Tetragonal Co2PCl from first principles

The starting structure is that of CuO (C2/c), with Cu replaced by Co and O replaced by equal parts of P and Cl in one ordered arrangement.

How was it computed?
Structure relaxed by PBE in the program VASP. Also run on that structure: PW91 (GPAW). Relaxed separately: the machine-learned potential PET-OMat-S.

Computing times, on virtual CPUs of a shared server
Method | k-points | One run
PBE (VASP) | 13×13×6 | not given
PW91 (GPAW) | 13×13×6 | 4 min on 2 CPUs
PET-OMat-S | n/a | under 1 s on 1 CPU
One run is the wall time to compute the 4-atom cell from scratch, at fixed geometry with those k-points, plus any analysis of its bands, orbitals and charges, which differs between methods.

A machine-learned potential finds that this structure, once disturbed, distorts and gains at least 239 meV per atom. The formation energy's elemental references include orthorhombic P. Bulk Co2PCl was computed with parallel spins. At its relaxed geometry under PBE, the lower of two antiparallel starts ends within 15 meV per magnetic atom, so the true order is left open.

Where are the atoms?
{"space_group": "P-4m2 (No. 115)", "abc_angstrom": [2.947, 2.947, 6.854], "angles": [90, 90, 90], "sites": [["P", "1b", 0.5, 0.5, 0], ["Cl", "1c", 0.5, 0.5, 0.5], ["Co", "2g", 0.5, 0, 0.233]]}

What does the calculation predict?
Property | Method and value
Formation energy (eV/atom) | PBE gives 0.024, PET-OMat-S gives −0.052
Spin moment per atom (μB) | PBE gives 0.44, PW91 gives 0.35
Volume per atom (Å³) | PBE gives 14.88, PET-OMat-S gives 14.75
Bulk modulus (GPa) | PET-OMat-S gives 77

It has no band gap in PBE, and the states at the Fermi level are mainly Co d. In GPAW, PBE gives a spin moment per atom of 0.35 μB.

What is known of its stability?
At 0 K, PET-OMat-S finds it unstable, with imaginary vibration in a supercell of 16 atoms (down to 73i cm⁻¹). In PBE it is unstable against its elements.